Relaxed structures: Ca3Ag3As2Sb

One point defect at a time was put into Ca3Ag3As2Sb: Ca vacancy; Ag-on-Ca antisite; Ag-on-As antisite. The perfect cell has 27 atoms. Its lattice was held, and the atoms relaxed.

A neutral Ca vacancy in Ca3Ag3As2Sb (P31m), 27-atom cell, relaxed in r2SCAN:
26
Lattice="-3.6565 -6.3333 4.3609 7.313 0 4.3609 -3.6565 6.3333 4.3609" pbc="T T T"
Ca -1.556 -2.7 4.336
Sb 0.123 0 4.3
Ca -1.556 2.7 4.336
Ag -1.829 0 6.445
Ag -2.672 -4.697 6.499
As 0.017 -4.152 6.479
As -3.643 -2.106 6.528
Ag 5.307 0 6.453
As -3.643 2.106 6.528
As 0.017 4.152 6.479
Ag -2.672 4.697 6.499
As 3.653 -2.146 6.605
Ag 0.954 -1.555 6.582
Ag 0.954 1.555 6.582
As 3.653 2.146 6.605
Ca 2.03 -3.664 8.731
Ca -1.554 -2.874 8.731
Sb -7.273 0 8.727
Ca -4.076 0 8.726
Ca 3.125 0 8.711
Ca -1.554 2.874 8.731
Ca 2.03 3.664 8.731
Sb -0.101 0 8.778
Ag 0.95 -1.626 10.908
Ag 0.95 1.626 10.908
Ag -2.088 0 11.12

A neutral Ca vacancy in Ca3Ag3As2Sb (P31m), 27-atom cell, relaxed in PBEsol:
26
Lattice="-3.6014 -6.2378 4.3279 7.2028 0 4.3279 -3.6014 6.2378 4.3279" pbc="T T T"
Ca -1.532 -2.651 4.303
Sb 0.187 0 4.283
Ca -1.532 2.651 4.303
Ag -2.658 -4.622 6.436
As 0.004 -4.112 6.441
Ag -1.787 0 6.391
As 0.004 4.112 6.441
Ag -2.658 4.622 6.436
As -3.589 -2.072 6.476
As 3.595 -2.09 6.545
Ag 0.922 -1.551 6.546
Ag 5.303 0 6.478
Ag 0.922 1.551 6.546
As -3.589 2.072 6.476
As 3.595 2.09 6.545
Ca -4.023 0 8.649
Ca 1.993 -3.611 8.664
Ca -1.54 -2.832 8.666
Sb -7.173 0 8.651
Sb -0.106 0 8.712
Ca 3.067 0 8.651
Ca -1.54 2.832 8.666
Ca 1.993 3.611 8.664
Ag 0.924 -1.609 10.828
Ag 0.924 1.609 10.828
Ag -1.999 0 10.969

A neutral Ag-on-Ca antisite in Ca3Ag3As2Sb (P31m), 27-atom cell, relaxed in r2SCAN:
27
Lattice="-3.6565 -6.3333 4.3609 7.313 0 4.3609 -3.6565 6.3333 4.3609" pbc="T T T"
Ca -1.533 -2.705 4.312
Sb 0.09 0 4.258
Ca -1.533 2.705 4.312
Ag 2.906 0 4.918
Ag -1.827 0 6.444
Ag 5.409 0 6.429
Ag -2.681 -4.694 6.452
As 0.011 -4.152 6.472
As -3.618 -2.107 6.494
As -3.618 2.107 6.494
As 0.011 4.152 6.472
Ag -2.681 4.694 6.452
As 3.685 -2.141 6.573
Ag 0.912 -1.567 6.587
Ag 0.912 1.567 6.587
As 3.685 2.141 6.573
Ca 2.057 -3.662 8.698
Ca -1.549 -2.84 8.711
Sb -7.244 0 8.653
Ca -4.062 0 8.706
Ca 3.121 0 8.689
Ca -1.549 2.84 8.711
Ca 2.057 3.662 8.698
Sb -0.107 0 8.779
Ag 1.01 -1.614 10.852
Ag 1.01 1.614 10.852
Ag -2.186 0 11.244

A neutral Ag-on-Ca antisite in Ca3Ag3As2Sb (P31m), 27-atom cell, relaxed in PBEsol:
27
Lattice="-3.6014 -6.2378 4.3279 7.2028 0 4.3279 -3.6014 6.2378 4.3279" pbc="T T T"
Sb 0.143 0 4.238
Ca -1.51 -2.657 4.282
Ca -1.51 2.657 4.282
Ag 2.943 0 4.834
Ag -2.67 -4.618 6.39
As -0.004 -4.102 6.434
As -3.566 -2.073 6.444
Ag -1.786 0 6.39
Ag 5.368 0 6.419
As -3.566 2.073 6.444
As -0.004 4.102 6.434
Ag -2.67 4.618 6.39
As 3.622 -2.091 6.525
As 3.622 2.091 6.525
Ag 0.894 -1.546 6.551
Ag 0.894 1.546 6.551
Ca 2.017 -3.615 8.634
Sb -7.133 0 8.578
Ca -4.002 0 8.629
Ca 3.062 0 8.629
Ca 2.017 3.615 8.634
Ca -1.535 -2.813 8.651
Sb -0.129 0 8.727
Ca -1.535 2.813 8.651
Ag 0.977 -1.606 10.771
Ag 0.977 1.606 10.771
Ag -2.118 0 11.115

A neutral Ag-on-As antisite in Ca3Ag3As2Sb (P31m), 27-atom cell, relaxed in r2SCAN:
{"group": "R3", "cell": {"a": 12.667, "c": 13.083}, "sites": [["Ag", "3a", 0, 0, 0.1674], ["Ag", "9b", 0.1691, 0.75, 0.8334], ["Ag", "9b", 0.1693, 0.7501, 0.4976], ["Ag", "9b", 0.1719, 0.7529, 0.1684], ["As", "3a", 0, 0, 0.4962], ["As", "3a", 0, 0, 0.8363], ["As", "9b", 0.003, 0.3351, 0.5003], ["Ca", "9b", 0.0447, 0.1927, 0.9999], ["Ca", "9b", 0.048, 0.1953, 0.3345], ["Ca", "9b", 0.0489, 0.1902, 0.6663], ["Sb", "9b", 0.0015, 0.6648, 0.6662]]}

A neutral Ag-on-As antisite in Ca3Ag3As2Sb (P31m), 27-atom cell, relaxed in PBEsol:
{"group": "R3", "cell": {"a": 12.476, "c": 12.984}, "sites": [["Ag", "3a", 0, 0, 0.1674], ["Ag", "9b", 0.1678, 0.7523, 0.8335], ["Ag", "9b", 0.169, 0.7498, 0.4978], ["Ag", "9b", 0.1714, 0.7527, 0.1682], ["As", "3a", 0, 0, 0.4964], ["As", "3a", 0, 0, 0.8361], ["As", "9b", 0.0031, 0.335, 0.5002], ["Ca", "9b", 0.0439, 0.1919, 0.0004], ["Ca", "9b", 0.0474, 0.1945, 0.334], ["Ca", "9b", 0.0483, 0.1898, 0.6661], ["Sb", "9b", 0.0015, 0.6648, 0.6663]]}
